Relaxed structures: SnGeSSe3

Sheets with different numbers of (100) layers were taken from layered SnGeSSe3, stacked as in the bulk. Indices refer to the conventional cell of the ordered crystal (Cm). Each sheet stands free in vacuum, and its atoms and in-plane lattice relaxed.

SnGeSSe3 (Cm), relaxed in r2SCAN+D3(BJ):
{"group": "Cm", "cell": {"a": 13.793, "b": 3.678, "c": 12.683, "beta": 117.21}, "sites": [["Ge", "2a", 0.0039, 0, 0.9966], ["Ge", "2a", 0.4984, 0, 0.7568], ["S", "2a", 0.1095, 0, 0.8921], ["S", "2a", 0.1167, 0.5, 0.1271], ["Se", "2a", 0.1261, 0.5, 0.6623], ["Se", "2a", 0.1345, 0, 0.3996], ["Se", "2a", 0.3719, 0, 0.3494], ["Se", "2a", 0.3757, 0.5, 0.6163], ["Se", "2a", 0.3774, 0.5, 0.0931], ["Se", "2a", 0.3807, 0, 0.8578], ["Sn", "2a", 0.006, 0.5, 0.2451], ["Sn", "2a", 0.4991, 0.5, 0.5038]]}

SnGeSSe3 (Cm), relaxed in rVV10:
{"group": "Cm", "cell": {"a": 13.497, "b": 3.798, "c": 13.018, "beta": 118.35}, "sites": [["Ge", "2a", 0.0075, 0, 0.9978], ["Ge", "2a", 0.4964, 0, 0.7568], ["S", "2a", 0.116, 0, 0.8941], ["S", "2a", 0.1264, 0.5, 0.1309], ["Se", "2a", 0.1304, 0.5, 0.6641], ["Se", "2a", 0.1421, 0, 0.4041], ["Se", "2a", 0.3638, 0, 0.3437], ["Se", "2a", 0.3657, 0.5, 0.6131], ["Se", "2a", 0.3731, 0.5, 0.0907], ["Se", "2a", 0.3746, 0, 0.8576], ["Sn", "2a", 0.0085, 0.5, 0.2449], ["Sn", "2a", 0.4955, 0.5, 0.5022]]}

A sheet of SnGeSSe3 (Cm), 1 layer, relaxed in r2SCAN+D3(BJ):
12
Lattice="3.6781 0 0 0 12.6578 0 0 0 16.3078" pbc="T T F"
Se 0 8.468 6.496
Se 1.839 5.046 6.6
S 1.839 11.802 6.8
S 0 2.045 6.889
Sn 0 6.271 8.133
Sn 1.839 9.589 8.094
Ge 0 0.071 8.198
Ge 1.839 3.07 8.234
Se 1.839 1.064 9.707
Se 0 4.11 9.71
Se 1.839 7.405 9.709
Se 0 10.676 9.701

A sheet of SnGeSSe3 (Cm), 1 layer, relaxed in rVV10:
12
Lattice="3.7601 0 0 0 12.91 0 0 0 16.3078" pbc="T T F"
Se 0 8.635 6.453
Se 1.88 5.145 6.563
S 1.88 12.035 6.759
S 0 2.083 6.853
Sn 0 6.395 8.139
Sn 1.88 9.785 8.084
Ge 0 0.076 8.187
Ge 1.88 3.13 8.242
Se 1.88 1.084 9.749
Se 1.88 7.557 9.748
Se 0 10.886 9.734
Se 0 4.194 9.76

A sheet of SnGeSSe3 (Cm), 2 layers, relaxed in r2SCAN+D3(BJ):
24
Lattice="3.6815 0 0 0 12.6672 0 0 0 22.2608" pbc="T T F"
Se 0 8.522 6.428
Se 1.841 5.119 6.53
S 1.841 11.851 6.689
S 0 2.1 6.774
Sn 1.841 9.655 8.02
Ge 0 0.115 8.078
Ge 1.841 3.118 8.121
Sn 0 6.337 8.075
Se 1.841 1.103 9.583
Se 0 4.141 9.613
Se 1.841 7.477 9.646
Se 0 10.752 9.614
Se 1.841 5.286 12.569
Se 0 1.899 12.678
S 0 8.633 12.811
S 1.841 11.56 12.905
Sn 0 6.425 14.144
Sn 1.841 3.104 14.229
Ge 1.841 9.574 14.197
Ge 0 12.577 14.27
Se 1.841 7.536 15.728
Se 0 10.556 15.712
Se 1.841 0.921 15.769
Se 0 4.253 15.791

A sheet of SnGeSSe3 (Cm), 2 layers, relaxed in rVV10:
24
Lattice="3.78 0 0 0 12.9659 0 0 0 22.2608" pbc="T T F"
Se 0 8.647 6.468
Se 1.89 5.181 6.618
S 1.89 12.073 6.711
S 0 2.101 6.84
Ge 0 0.059 8.135
Sn 1.89 9.839 8.071
Ge 1.89 3.127 8.241
Sn 0 6.438 8.196
Se 1.89 1.045 9.709
Se 0 10.952 9.71
Se 0 4.184 9.773
Se 1.89 7.635 9.779
Se 1.89 5.451 12.448
Se 0 1.999 12.564
S 0 8.883 12.667
S 1.89 11.888 12.768
Sn 0 6.639 14.049
Ge 1.89 9.867 14.074
Sn 1.89 3.228 14.173
Ge 0 12.929 14.188
Se 0 10.857 15.647
Se 1.89 0.992 15.734
Se 1.89 7.779 15.66
Se 0 4.419 15.753
